Relaxed structures: CdS

The crystal structure of CdS was changed from wurtzite to P3m1 or Pmmn. The composition was held, and the atoms and the lattice relaxed within each structure's symmetry.

CdS (P63mc), relaxed in PBE+D3(BJ) (GPAW):
{"group": "P6_3mc", "cell": {"a": 4.135, "c": 6.739}, "sites": [["Cd", "2b", "1/3", "2/3", 0.0005], ["S", "2b", "1/3", "2/3", 0.3765]]}

CdS (P-6m2), unstable to distortion according to a learned potential, relaxed in PBE+D3(BJ) (GPAW):
{"group": "P-6m2", "cell": {"a": 3.721, "c": 3.407}, "sites": [["Cd", "1b", 0, 0, 0.5], ["S", "1e", "2/3", "1/3", 0]]}

CdS (Fm-3m), relaxed in PBE+D3(BJ) (GPAW):
{"group": "Fm-3m", "cell": {"a": 5.414}, "sites": [["Cd", "4b", 0, 0, 0.5], ["S", "4a", 0, 0, 0]]}
